Relaxed structures: RbPtF6

In RbPtF6, a fraction x of the Rb atoms was replaced by K. Every composition used one cell of 16 atoms with 2 of these sites, and the atoms and the lattice relaxed.

KRbPt2F12 (R-3m), relaxed in PBEsol (Quantum ESPRESSO):
{"group": "R-3m", "cell": {"a": 7.656, "c": 14.906}, "sites": [["F", "18h", 0.1017, 0.5508, 0.347], ["F", "18h", 0.1032, 0.5516, 0.8348], ["K", "3a", 0, 0, 0], ["Pt", "6c", 0, 0, 0.2444], ["Rb", "3b", 0, 0, 0.5]]}

KPtF6 (R-3m), relaxed in r2SCAN (VASP):
{"group": "R-3m", "cell": {"a": 7.481, "c": 7.256}, "sites": [["F", "18h", 0.0966, 0.5483, 0.323], ["K", "3a", 0, 0, 0], ["Pt", "3b", 0, 0, 0.5]]}

KPtF6 (R-3m), relaxed in PBEsol (Quantum ESPRESSO):
{"group": "R-3m", "cell": {"a": 7.549, "c": 7.346}, "sites": [["F", "18h", 0.0994, 0.5497, 0.3206], ["K", "3a", 0, 0, 0], ["Pt", "3b", 0, 0, 0.5]]}
